Orthorhombic Ca3SeSiC2 from first principles

Ca3SeSiC2 was built from Ca3SeC3 (Cmmm) by replacing 33.3% of the C by Si in an ordered pattern.

Our DFT code relaxed the cell in r2SCAN, with our DFT code's soft PAW datasets, plane waves to 500 eV, Gaussian smearing of 0.1 eV. A copy was also relaxed with the hybrid HSE06 (our DFT code) and PBEsol (our DFT code).

Computing times, on virtual CPUs of a shared AMD EPYC server
Method | k-points | One run
r2SCAN (our DFT code) | 8×8×8 | 95 s on 1 CPU
r2SCAN (VASP) | 8×8×8 | not given
PBEsol (our DFT code) | 8×8×8 | 58 s on 1 CPU
TPSS (VASP) | 8×8×8 | not given
TM (VASP) | 8×8×8 | not given
HSE06 (our DFT code) | 8×8×8 | 48 s on 8 CPUs
HISS (our DFT code) | 8×8×8 | 52 s on 8 CPUs
One run is the wall time to compute the 7-atom cell from scratch, at fixed geometry with those k-points, plus any analysis of its bands, orbitals and charges, which differs between methods.

A machine-learned potential finds that this structure, once disturbed, distorts and gains at least 131 meV per atom. The formation energy's elemental references include diamond-cubic C.

Property | r2SCAN | HSE06 | PBEsol
Band gap (eV) | 1.11 | 1.44 | 0.73
Formation energy (eV/atom) | −0.382 | −0.241 | −0.200
Volume per atom (Å³) | 25.24 | 25.29 | 24.56
Harmonic-mean electron mass (m_e) | 0.298 | 0.282 | 0.272
Harmonic-mean hole mass (m_e) | n/a | 0.75 | n/a

In r2SCAN the gap is indirect; the valence edge is mainly C p. The hybrid HISS in our DFT code disagrees on the band gap, giving 1.84 eV.

At 0 K, r2SCAN finds it unstable, with imaginary vibration at the zone centre (down to 102i cm⁻¹).

data_Ca3SeSiC2
_symmetry_space_group_name_H-M 'Cmmm'
_symmetry_Int_Tables_number 65
_cell_length_a 5.445
_cell_length_b 11.876
_cell_length_c 5.465
_cell_angle_alpha 90
_cell_angle_beta 90
_cell_angle_gamma 90
loop_
_atom_site_label
_atom_site_fract_x
_atom_site_fract_y
_atom_site_fract_z
Si1 0 0 0.5
C1 0 0.1439 0.5
Ca1 0 0 0
Ca2 0 0.3466 0.5
Se1 0 0.5 0